HfTaV2O6 (R3)

HfTaV2O6 was modelled from TiTaV2O6 (R3) by replacing Ti by Hf.

The geometry is from r2SCAN (VASP, 520 eV cutoff) under symmetry constraints. Single-point runs followed with BEEF-vdW (VASP). Values from PBEsol (VASP) and the machine-learned potential MACE-MPA-0 follow a separate relaxation.

Computing times, on virtual CPUs of a shared Intel Xeon server
Method | k-points | One run
r2SCAN (VASP) | 8×8×8 | not given
r2SCAN (GPAW) | 8×8×8 | 14 min on 8 CPUs
PBEsol (VASP) | 8×8×8 | not given
BEEF-vdW (VASP) | 8×8×8 | not given
HSE06 (VASP) | 5×5×5 | not given
MACE-MPA-0 | n/a | under 1 s on 1 CPU
PBEsol+DMFT (w2dynamics) | 8×8×8 | not given
One run is the wall time to compute the 10-atom cell from scratch, at fixed geometry with those k-points, plus any analysis of its bands, orbitals and charges, which differs between methods. DMFT's k-points and times are for primitive cells, which can have fewer atoms, and one run covers its bands and all the iterations of its loop.

r2SCAN tends to overstate a metal's moments. r2SCAN often misses the gap of magnetic compounds like this one. BEEF-vdW is a GGA with nonlocal correlation for dispersion forces, fitted with surface chemistry in mind. The density of states is a broadened average over interpolated bands, and can be 20% or more from the value at the Fermi level itself. Bulk HfTaV2O6 was computed with parallel spins. At its relaxed geometry under PBEsol, one antiparallel start ends about 25 meV per magnetic atom lower, so the moment, gap and stability given are not the ground state's. That test may not hold for r2SCAN, which finds much larger moments. A review of the runs doubts the density of states from PBEsol (VASP), as the average over energy may be far from the value at the Fermi level itself, and can even change the other way.

The crystal is trigonal (R3). Its primitive cell in extended XYZ format, in Å:
10
Lattice="2.6293 1.518 4.7523 -2.6293 1.518 4.7523 0 -3.0361 4.7523" pbc="T T T"
O -1.745 0.136 6.177
O 0.99 1.443 6.177
O 0.755 -1.579 6.177
O -0.875 -1.392 8.511
O -0.768 1.453 8.511
O 1.643 -0.062 8.511
Hf 0 0 0.013
V 0 0 9.87
V 0 0 2.809
Ta 0 0 7.196

Property | r2SCAN | PBEsol | MACE-MPA-0 | BEEF-vdW
Formation energy (eV/atom) | −2.874 | −2.573 | n/a | n/a
Spin moment per atom (μB) | 0.50 | 0.39 | n/a | 0.50
Volume per atom (Å³) | 11.38 | 10.86 | 11.93 | n/a
Bulk modulus (GPa) | n/a | n/a | 182 | n/a
Density of states at E_F (states/eV per atom) | 0.14 | 0.44 | n/a | 0.21

It has no band gap in r2SCAN. Dynamical mean-field theory (PBEsol+DMFT in w2dynamics; U = 5.8 eV and J = 0.64 eV on V d; a static U of 8 eV on O p) describes the paramagnet at 600 K. Such results depend on U and J, and some true Mott insulators stay metals. The paramagnet is a bad metal, in which d electrons of V scatter too strongly to form quasiparticles, so it has no mass enhancement. It has unscreened d moments of up to 2.8 μB.

At 0 K, MACE-MPA-0 finds no imaginary vibration in a supercell of 80 atoms.